Relaxed structures: Cs2Te3

In Cs2Te3, a fraction x of the Te atoms was replaced by Se. Every composition used one cell of 10 atoms with 6 of these sites, and the atoms and the lattice relaxed.

Cs2Te3 (Cmc21), relaxed in PBE (VASP):
{"group": "Cmc2_1", "cell": {"a": 8.638, "b": 12.558, "c": 8.738}, "sites": [["Cs", "4a", 0, 0.0901, 0.1319], ["Cs", "4a", 0, 0.4143, 0.349], ["Te", "4a", 0, 0.2162, 0.6892], ["Te", "8b", 0.2463, 0.3317, 0.9954]]}

Cs2Se3 (Cmc21), relaxed in PBE (VASP):
{"group": "Cmc2_1", "cell": {"a": 8.123, "b": 11.792, "c": 8.519}, "sites": [["Cs", "4a", 0, 0.0988, 0.1303], ["Cs", "4a", 0, 0.4158, 0.3532], ["Se", "4a", 0, 0.2057, 0.6649], ["Se", "8b", 0.2364, 0.1616, 0.5063]]}
